Relaxed structures: CuAl6

One point defect at a time was put into CuAl6: Al vacancy (next to 10 Al and 2 Cu); Al vacancy (next to 11 Al and 1 Cu); O interstitial. The perfect cell has 28 atoms. Its lattice was held, and the atoms relaxed.

CuAl6 (C2/m), relaxed in PBE (VASP):
{"group": "C2/m", "cell": {"a": 8.948, "b": 4.0, "c": 6.213, "beta": 97.44}, "sites": [["Al", "4i", 0.0662, 0, 0.7207], ["Al", "4i", 0.1427, 0.5, 0.42], ["Al", "4i", 0.2186, 0, 0.1405], ["Cu", "2b", 0, 0.5, 0]]}

A neutral Al vacancy (next to 10 Al and 2 Cu) in CuAl6 (C2/m), 28-atom cell, relaxed in PBE (VASP):
27
Lattice="-0.849 3.9997 6.1544 -0.849 -3.9997 6.1544 8.9479 0 0.0641" pbc="T T T"
Al 1.829 0 0.88
Al 8.118 0 1.846
Al 5.369 0 2.625
Al 2.668 0 3.602
Al 7.228 -1.955 3.659
Al 7.228 1.955 3.659
Al 4.451 -1.985 4.481
Al 4.451 1.985 4.481
Al 1.729 -1.979 5.263
Al 6.412 0 5.344
Al 1.729 1.979 5.263
Cu 8.089 -2.013 6.231
Cu 3.78 0 6.227
Cu 8.089 2.013 6.231
Al 0.909 0 6.913
Al 5.474 -1.987 7.084
Al 5.474 1.987 7.084
Al 2.792 -1.976 7.864
Al 2.792 1.976 7.864
Al 7.279 0 7.964
Al 0.071 -2.022 8.753
Al 4.583 0 8.831
Al 0.071 2.022 8.753
Al 1.845 0 9.694
Al -0.885 0 10.595
Al 5.389 0 11.531
Cu 2.654 0 12.276

A neutral Al vacancy (next to 11 Al and 1 Cu) in CuAl6 (C2/m), 28-atom cell, relaxed in PBE (VASP):
27
Lattice="-0.849 3.9997 6.1544 -0.849 -3.9997 6.1544 8.9479 0 0.0641" pbc="T T T"
Cu 4.463 0 0.068
Al 1.875 0 0.858
Al 8.116 0 1.75
Al 5.397 0 2.62
Al 7.178 -2.008 3.62
Al 7.178 2.008 3.62
Al 4.41 -1.883 4.443
Al 0.012 0 4.401
Al 4.41 1.883 4.443
Al 1.809 -1.913 5.266
Al 6.306 0 5.34
Al 1.809 1.913 5.266
Cu 8.08 -2.005 6.23
Cu 3.622 0 6.246
Cu 8.08 2.005 6.23
Al 0.997 0 7.05
Al 5.459 -1.982 7.051
Al 5.459 1.982 7.051
Al 2.778 -2.025 7.92
Al 2.778 2.025 7.92
Al 7.307 0 7.953
Al 0.115 -2.049 8.763
Al 4.533 0 8.797
Al 0.115 2.049 8.763
Al 1.861 0 9.784
Al -0.872 0 10.617
Al 5.32 0 11.469

A neutral O interstitial in CuAl6 (C2/m), 28-atom cell, relaxed in PBE (VASP):
{"group": "C2", "cell": {"a": 12.425, "b": 7.999, "c": 8.948, "beta": 97.44}, "sites": [["Al", "4c", 0.0391, 0.496, 0.3563], ["Al", "4c", 0.0397, 0.2533, 0.8585], ["Al", "4c", 0.0421, 0.7507, 0.8596], ["Al", "4c", 0.0443, 0.0062, 0.346], ["Al", "4c", 0.11, 0.2468, 0.5629], ["Al", "4c", 0.1106, 0.503, 0.0655], ["Al", "4c", 0.112, 0.0021, 0.0649], ["Al", "4c", 0.12, 0.7341, 0.5686], ["Al", "4c", 0.1789, 0.001, 0.7835], ["Al", "4c", 0.1799, 0.2527, 0.2731], ["Al", "4c", 0.18, 0.4979, 0.7821], ["Al", "4c", 0.1811, 0.7464, 0.2815], ["Cu", "4c", 0.2488, 0.2575, 0.9902], ["Cu", "4c", 0.2495, 0.4829, 0.4969], ["O", "2b", 0, 0.8707, 0.5]]}
